Relaxed structures: Sr2GeS4

In Sr2GeS4, every Ge atom was replaced by Sn or Pb. Each began in the structure of Sr2GeS4, and the atoms and the lattice relaxed within its symmetry.

Sr2GeS4 (P21/m), relaxed in r2SCAN (our DFT code):
{"group": "P2_1/m", "cell": {"a": 6.737, "b": 6.725, "c": 8.246, "beta": 108.08}, "sites": [["Ge", "2e", 0.2279, 0.25, 0.8006], ["S", "2e", 0.4023, 0.25, 0.0754], ["S", "2e", 0.4206, 0.25, 0.627], ["S", "4f", 0.0084, 0.5028, 0.7406], ["Sr", "2e", 0.2208, 0.75, 0.0529], ["Sr", "2e", 0.2653, 0.75, 0.5669]]}

Sr2GeS4 (P21/m), relaxed in r2SCAN+rVV10 (our DFT code):
{"group": "P2_1/m", "cell": {"a": 6.689, "b": 6.666, "c": 8.204, "beta": 108.19}, "sites": [["Ge", "2e", 0.2254, 0.25, 0.7997], ["S", "2e", 0.4008, 0.25, 0.0764], ["S", "2e", 0.4185, 0.25, 0.625], ["S", "4f", 0.0047, 0.5048, 0.7395], ["Sr", "2e", 0.2214, 0.75, 0.0534], ["Sr", "2e", 0.267, 0.75, 0.5676]]}

Sr2GeS4 (P21/m), relaxed in LDA (SIESTA):
{"group": "P2_1/m", "cell": {"a": 6.617, "b": 6.52, "c": 8.086, "beta": 108.19}, "sites": [["Ge", "2e", 0.2233, 0.25, 0.8005], ["S", "2e", 0.4036, 0.25, 0.0836], ["S", "2e", 0.4145, 0.25, 0.6172], ["S", "4f", 0.0032, 0.0111, 0.2605], ["Sr", "2e", 0.2277, 0.75, 0.0567], ["Sr", "2e", 0.2626, 0.75, 0.5659]]}

Sr2SnS4 (P21/m), unstable to distortion according to a learned potential, relaxed in PBEsol (our DFT code):
{"group": "P2_1/m", "cell": {"a": 6.921, "b": 6.807, "c": 8.146, "beta": 107.71}, "sites": [["S", "2e", 0.4356, 0.25, 0.6123], ["S", "2e", 0.4393, 0.25, 0.1023], ["S", "4f", 0.0001, 0.0115, 0.2554], ["Sn", "2e", 0.2431, 0.25, 0.8077], ["Sr", "2e", 0.2203, 0.75, 0.0579], ["Sr", "2e", 0.2454, 0.75, 0.559]]}

Sr2SnS4 (P21/m), unstable to distortion according to a learned potential, relaxed in HSE06 (our DFT code):
{"group": "P2_1/m", "cell": {"a": 7.012, "b": 6.974, "c": 8.239, "beta": 107.66}, "sites": [["S", "2e", 0.4415, 0.25, 0.0979], ["S", "2e", 0.4425, 0.25, 0.6196], ["S", "4f", 0.0091, 0.5053, 0.7457], ["Sn", "2e", 0.2481, 0.25, 0.8082], ["Sr", "2e", 0.2156, 0.75, 0.0552], ["Sr", "2e", 0.2467, 0.75, 0.5599]]}

Sr2SnS4 (P21/m), unstable to distortion according to a learned potential, relaxed in LDA (SIESTA):
{"group": "P2_1/m", "cell": {"a": 6.873, "b": 6.692, "c": 8.071, "beta": 107.62}, "sites": [["S", "2e", 0.4282, 0.25, 0.6056], ["S", "2e", 0.4364, 0.25, 0.1063], ["S", "4f", 0.0075, 0.0162, 0.2558], ["Sn", "2e", 0.2383, 0.25, 0.8076], ["Sr", "2e", 0.2264, 0.75, 0.0607], ["Sr", "2e", 0.2447, 0.75, 0.5579]]}

Sr2PbS4 (P21/m), unstable to distortion according to a learned potential, relaxed in PBEsol (our DFT code):
{"group": "P2_1/m", "cell": {"a": 7.027, "b": 6.857, "c": 8.145, "beta": 107.4}, "sites": [["Pb", "2e", 0.2479, 0.25, 0.8107], ["S", "2e", 0.4398, 0.25, 0.6048], ["S", "2e", 0.4545, 0.25, 0.1131], ["S", "4f", 0.0052, 0.0158, 0.254], ["Sr", "2e", 0.2214, 0.75, 0.0605], ["Sr", "2e", 0.2354, 0.75, 0.5548]]}

Sr2PbS4 (P21/m), unstable to distortion according to a learned potential, relaxed in r2SCAN+rVV10 (our DFT code):
{"group": "P2_1/m", "cell": {"a": 7.059, "b": 6.914, "c": 8.202, "beta": 107.41}, "sites": [["Pb", "2e", 0.2468, 0.25, 0.8101], ["S", "2e", 0.439, 0.25, 0.6067], ["S", "2e", 0.4502, 0.25, 0.111], ["S", "4f", 0.004, 0.0138, 0.254], ["Sr", "2e", 0.2209, 0.75, 0.0597], ["Sr", "2e", 0.2381, 0.75, 0.5558]]}

Sr2PbS4 (P21/m), unstable to distortion according to a learned potential, relaxed in TM (VASP):
{"group": "P2_1/m", "cell": {"a": 7.039, "b": 6.856, "c": 8.205, "beta": 107.38}, "sites": [["Pb", "2e", 0.2453, 0.25, 0.8107], ["S", "2e", 0.4344, 0.25, 0.6037], ["S", "2e", 0.4481, 0.25, 0.1128], ["S", "4f", 0.0073, 0.0155, 0.2538], ["Sr", "2e", 0.2241, 0.75, 0.0609], ["Sr", "2e", 0.2362, 0.75, 0.5551]]}

Sr2PbS4 (P21/m), unstable to distortion according to a learned potential, relaxed in HSE06 (our DFT code):
{"group": "P2_1/m", "cell": {"a": 7.12, "b": 7.052, "c": 8.244, "beta": 107.42}, "sites": [["Pb", "2e", 0.2543, 0.25, 0.811], ["S", "2e", 0.4499, 0.25, 0.6144], ["S", "2e", 0.4573, 0.25, 0.1076], ["S", "4f", 0.0056, 0.5079, 0.747], ["Sr", "2e", 0.2146, 0.75, 0.0569], ["Sr", "2e", 0.2366, 0.75, 0.5562]]}

Sr2PbS4 (P21/m), unstable to distortion according to a learned potential, relaxed in LDA (SIESTA):
{"group": "P2_1/m", "cell": {"a": 6.975, "b": 6.734, "c": 8.06, "beta": 107.22}, "sites": [["Pb", "2e", 0.2427, 0.25, 0.8111], ["S", "2e", 0.4302, 0.25, 0.5958], ["S", "2e", 0.4513, 0.25, 0.1185], ["S", "4f", 0.0135, 0.0212, 0.254], ["Sr", "2e", 0.2286, 0.75, 0.0636], ["Sr", "2e", 0.234, 0.75, 0.5532]]}

Sr2PbS4 (P21/m), held on the lattice of Sr2GeS4, relaxed in r2SCAN (our DFT code):
{"group": "P2_1/m", "cell": {"a": 6.736, "b": 6.726, "c": 8.247, "beta": 108.09}, "sites": [["Pb", "2e", 0.2409, 0.25, 0.8082], ["S", "2e", 0.4338, 0.25, 0.6045], ["S", "2e", 0.4425, 0.25, 0.1108], ["S", "4f", 0.0182, 0.0194, 0.2577], ["Sr", "2e", 0.2188, 0.75, 0.0576], ["Sr", "2e", 0.2401, 0.75, 0.5574]]}

Sr2PbS4 (P21/m), held on the lattice of Sr2GeS4, relaxed in PBEsol (our DFT code):
{"group": "P2_1/m", "cell": {"a": 6.66, "b": 6.609, "c": 8.155, "beta": 108.19}, "sites": [["Pb", "2e", 0.2394, 0.25, 0.8087], ["S", "2e", 0.4299, 0.25, 0.5992], ["S", "2e", 0.4442, 0.25, 0.1149], ["S", "4f", 0.0239, 0.0236, 0.258], ["Sr", "2e", 0.2214, 0.75, 0.0591], ["Sr", "2e", 0.2367, 0.75, 0.556]]}

Sr2PbS4 (P21/m), held on the lattice of Sr2GeS4, relaxed in HSE06 (our DFT code):
{"group": "P2_1/m", "cell": {"a": 6.755, "b": 6.735, "c": 8.245, "beta": 107.97}, "sites": [["Pb", "2e", 0.242, 0.25, 0.8085], ["S", "2e", 0.4362, 0.25, 0.6075], ["S", "2e", 0.4438, 0.25, 0.1087], ["S", "4f", 0.015, 0.0182, 0.2573], ["Sr", "2e", 0.2183, 0.75, 0.0576], ["Sr", "2e", 0.2412, 0.75, 0.5576]]}

Sr2PbS4 (P21/m), held on the lattice of Sr2GeS4, relaxed in LDA (SIESTA):
{"group": "P2_1/m", "cell": {"a": 6.617, "b": 6.52, "c": 8.085, "beta": 108.2}, "sites": [["Pb", "2e", 0.2378, 0.25, 0.8093], ["S", "2e", 0.4234, 0.25, 0.5917], ["S", "2e", 0.4435, 0.25, 0.1202], ["S", "4f", 0.0301, 0.0268, 0.258], ["Sr", "2e", 0.2258, 0.75, 0.0608], ["Sr", "2e", 0.2336, 0.75, 0.5545]]}
